Relaxed structures: TiNb2CrN4

In TiNb2CrN4, every Nb atom was replaced by V, Zr or Ta. Each began in the structure of TiNb2CrN4, and the atoms and the lattice relaxed within its symmetry.

TiNb2CrN4 (R3m), spin-polarized, unstable to distortion according to a learned potential, relaxed in HSE06 (doubtful):
{"group": "R3m", "cell": {"a": 3.009, "c": 30.12}, "sites": [["Cr", "3a", 0, 0, 0.2477], ["N", "3a", 0, 0, 0.1304], ["N", "3a", 0, 0, 0.3755], ["N", "3a", 0, 0, 0.6191], ["N", "3a", 0, 0, 0.8756], ["Nb", "3a", 0, 0, 0.7533], ["Nb", "3a", 0, 0, 0.9985], ["Ti", "3a", 0, 0, 0.4999]]}

TiNb2CrN4 (R3m), spin-polarized, unstable to distortion according to a learned potential, relaxed in HSE12s (doubtful):
{"group": "R3m", "cell": {"a": 2.999, "c": 30.131}, "sites": [["Cr", "3a", 0, 0, 0.2477], ["N", "3a", 0, 0, 0.1305], ["N", "3a", 0, 0, 0.3757], ["N", "3a", 0, 0, 0.6191], ["N", "3a", 0, 0, 0.8753], ["Nb", "3a", 0, 0, 0.7533], ["Nb", "3a", 0, 0, 0.9987], ["Ti", "3a", 0, 0, 0.4997]]}

TiZr2CrN4 (R3m), spin-polarized, relaxed in HSE06:
{"group": "R3m", "cell": {"a": 3.109, "c": 30.095}, "sites": [["Cr", "3a", 0, 0, 0.753], ["N", "3a", 0, 0, 0.1233], ["N", "3a", 0, 0, 0.3818], ["N", "3a", 0, 0, 0.6263], ["N", "3a", 0, 0, 0.8679], ["Ti", "3a", 0, 0, 0.497], ["Zr", "3a", 0, 0, 0.0031], ["Zr", "3a", 0, 0, 0.2475]]}

TiTa2CrN4 (R3m), spin-polarized, unstable to distortion according to a learned potential, relaxed in HSE06 (doubtful):
{"group": "R3m", "cell": {"a": 3.012, "c": 30.102}, "sites": [["Cr", "3a", 0, 0, 0.7529], ["N", "3a", 0, 0, 0.1239], ["N", "3a", 0, 0, 0.3801], ["N", "3a", 0, 0, 0.6243], ["N", "3a", 0, 0, 0.8705], ["Ta", "3a", 0, 0, 0.0015], ["Ta", "3a", 0, 0, 0.2466], ["Ti", "3a", 0, 0, 0.5002]]}

TiV2CrN4 (R3m), held on the lattice of TiNb2CrN4, spin-polarized, relaxed in PBEsol (doubtful):
{"group": "R3m", "cell": {"a": 3.024, "c": 29.31}, "sites": [["Cr", "3a", 0, 0, 0.2542], ["N", "3a", 0, 0, 0.1236], ["N", "3a", 0, 0, 0.3731], ["N", "3a", 0, 0, 0.6233], ["N", "3a", 0, 0, 0.8755], ["Ti", "3a", 0, 0, 0.4991], ["V", "3a", 0, 0, 0.7517], ["V", "3a", 0, 0, 0.9994]]}
